TiSnF8 (Cmmm)

TiSnF8 was built from SnF4 (I4/mmm) by replacing 50% of the Sn by Ti in an ordered pattern.

How was it computed?
The geometry is from PBE+D3(BJ) (VASP, 520 eV cutoff) under symmetry constraints. Single-point runs followed with the hybrid PBE0 (VASP) and MS2 (GPAW). Values from the machine-learned potential PET-MAD-S 1.6+D3(BJ) follow a separate relaxation.

Computing times, on virtual CPUs of a shared server
Method | k-points | One run
PBE+D3(BJ) (VASP) | 6×6×5 | not given
MS2 (GPAW) | 6×6×5 | 3.5 min on 6 CPUs
PBE0 (VASP) | 3×3×3 | not given
PET-MAD-S 1.6+D3(BJ) | n/a | under 1 s on 1 CPU
One run is the wall time to compute the 10-atom cell from scratch, at fixed geometry with those k-points, plus any analysis of its bands, orbitals and charges, which differs between methods.

Where are the atoms?
The crystal is orthorhombic (Cmmm). Its primitive cell in fractional coordinates:
a, b, c = 4.959, 4.959, 5.705 Å; α, β, γ = 90°, 90°, 70.02°
F 0.7788 0.7788 0
F 0.2654 0.2654 0.5
F 0.2433 0.7567 0.2416
F 0.7567 0.2433 0.7584
F 0.7567 0.2433 0.2416
F 0.2433 0.7567 0.7584
F 0.2212 0.2212 0
F 0.7346 0.7346 0.5
Ti 0 0 0
Sn 0.5 0.5 0.5

Ti has 6 F at 1.80 to 1.95 Å; Sn has 6 F at 1.91 to 2.08 Å.

What does the calculation predict?
Band gap (eV): PBE+D3(BJ) gives 3.62, PBE0 gives 6.57, MS2 gives 4.15
Formation energy (eV/atom): PBE+D3(BJ) gives −2.826, PET-MAD-S 1.6+D3(BJ) gives −3.112
Volume per atom (Å³): PBE+D3(BJ) gives 13.19, PET-MAD-S 1.6+D3(BJ) gives 12.51
Mean static permittivity: PBE+D3(BJ) gives 18.9
Bulk modulus (GPa): PET-MAD-S 1.6+D3(BJ) gives 51
Mean electronic permittivity: PBE+D3(BJ) gives 2.64

In PBE+D3(BJ) the gap is nearly direct in this ordered cell; the valence edge is mainly F p; the conduction edge is mainly Ti d.

What is known of its stability?
At 0 K, PBE+D3(BJ) finds no imaginary vibration at the zone centre.